Cubic PdPS from first principles

The starting structure is a calculated one from the Alexandria database (agm002178955).

We optimised the atoms and lattice with plane-wave PBEsol in our DFT code, keeping the symmetry. We then ran the hybrid HSE06 (our DFT code) on the result. For comparison we relaxed it with the machine-learned potential PET-OMat-S.

Computing times, on virtual CPUs of a shared AMD EPYC server
Method | k-points | One run
PBEsol (our DFT code) | 5×5×5 | 22 s on 1 CPU
r2SCAN (VASP) | 5×5×5 | not given
rMS-RPBEl (VASP) | 5×5×5 | not given
HSE06 (our DFT code) | 5×5×5 | 73 s on 4 CPUs
PET-OMat-S | n/a | under 1 s on 1 CPU
PBEsol+DMFT (w2dynamics) | 6×6×6 | not given
One run is the wall time to compute the 12-atom cell from scratch, at fixed geometry with those k-points, plus any analysis of its bands, orbitals and charges, which differs between methods. DMFT's k-points and times are for primitive cells, which can have fewer atoms, and one run covers its bands and all the iterations of its loop.

The formation energy's elemental references include orthorhombic P and the S8 molecule. HSE06 tends to make a metal's bands too wide and its moments too large, so a GGA is often nearer to measurement. The density of states is a broadened average over interpolated bands, and can be 20% or more from the value at the Fermi level itself.

The crystal is cubic (P213). Its primitive cell in extended XYZ format, in Å:
12
Lattice="5.7877 0 0 0 5.7877 0 0 0 5.7877" pbc="T T T"
P 3.517 3.517 3.517
P 5.164 2.27 0.623
P 0.623 5.164 2.27
P 2.27 0.623 5.164
S 2.292 2.292 2.292
S 0.602 3.496 5.185
S 5.185 0.602 3.496
S 3.496 5.185 0.602
Pd 0.049 0.049 0.049
Pd 2.845 5.739 2.942
Pd 2.942 2.845 5.739
Pd 5.739 2.942 2.845

Property | Method and value
Formation energy (eV/atom) | PBEsol gives −0.465, PET-OMat-S gives −0.380
Volume per atom (Å³) | PBEsol gives 16.16, PET-OMat-S gives 16.88
Bulk modulus (GPa) | PBEsol gives 130, PET-OMat-S gives 102
Density of states within 0.4 eV of E_F (states/eV per atom) | PBEsol gives 0.46, HSE06 gives 0.37
Shear modulus (GPa) | PBEsol gives 46, PET-OMat-S gives 39

It has no band gap in PBEsol, and the states at the Fermi level are mainly Pd d and S p. It has none in HSE06 either. Dynamical mean-field theory (PBEsol+DMFT in w2dynamics; U = 5.1 eV and J = 0.7 eV on Pd d; a static U of 2 eV on P p and 3 eV on S p) describes the paramagnet at 600 K. Such results depend on U and J, and some true Mott insulators stay metals. The paramagnet is a Fermi liquid. It has a mass enhancement of 1.0 and no large unscreened d moment.

A sample of this composition has been made, with a cell that fits Pbcn (quoted by Kempt et al., 2020).

At 0 K, PBEsol finds no imaginary vibration at the zone centre.